Relaxed structures: Cd5SeTe4

In Cd5SeTe4, one Te atom in 16 (site 1 of 4) was replaced by As or Bi. All runs used one cell of 40 atoms, in which the atoms and the lattice relaxed.

As substituting for Te (site 1 of 4) in Cd5SeTe4 (R3m), 1 in 16, relaxed in PBE:
{"group": "R3m", "cell": {"a": 9.191, "c": 56.583}, "sites": [["As", "3a", 0, 0, 0.9472], ["Cd", "3a", 0, 0, 0.1019], ["Cd", "3a", 0, 0, 0.2976], ["Cd", "3a", 0, 0, 0.5037], ["Cd", "3a", 0, 0, 0.6993], ["Cd", "3a", 0, 0, 0.9007], ["Cd", "9b", 0.0004, 0.5002, 0.5038], ["Cd", "9b", 0.0008, 0.5004, 0.6998], ["Cd", "9b", 0.0026, 0.5013, 0.8974], ["Cd", "9b", 0.1669, 0.3339, 0.4351], ["Cd", "9b", 0.1791, 0.3582, 0.6305], ["Se", "3a", 0, 0, 0.5508], ["Se", "9b", 0.0011, 0.5006, 0.5509], ["Te", "3a", 0, 0, 0.1522], ["Te", "3a", 0, 0, 0.3486], ["Te", "3a", 0, 0, 0.75], ["Te", "9b", 0.0001, 0.5, 0.7503], ["Te", "9b", 0.1667, 0.3335, 0.4854], ["Te", "9b", 0.167, 0.3341, 0.6815], ["Te", "9b", 0.1688, 0.3377, 0.2814]]}

Bi substituting for Te (site 1 of 4) in Cd5SeTe4 (R3m), 1 in 16, spin-polarized, relaxed in PBE:
{"group": "R3m", "cell": {"a": 9.232, "c": 56.95}, "sites": [["Bi", "3a", 0, 0, 0.9468], ["Cd", "3a", 0, 0, 0.1009], ["Cd", "3a", 0, 0, 0.2983], ["Cd", "3a", 0, 0, 0.5034], ["Cd", "3a", 0, 0, 0.7017], ["Cd", "3a", 0, 0, 0.8964], ["Cd", "9b", 0.0014, 0.5007, 0.2997], ["Cd", "9b", 0.0018, 0.5009, 0.102], ["Cd", "9b", 0.0019, 0.5009, 0.8965], ["Cd", "9b", 0.1673, 0.3346, 0.0335], ["Cd", "9b", 0.1678, 0.3356, 0.8359], ["Se", "3a", 0, 0, 0.5505], ["Se", "9b", 0.1681, 0.3361, 0.883], ["Te", "3a", 0, 0, 0.151], ["Te", "3a", 0, 0, 0.3486], ["Te", "3a", 0, 0, 0.7516], ["Te", "9b", 0.0008, 0.5004, 0.1521], ["Te", "9b", 0.0025, 0.5013, 0.3498], ["Te", "9b", 0.1671, 0.3342, 0.2807], ["Te", "9b", 0.1673, 0.3345, 0.0837]]}
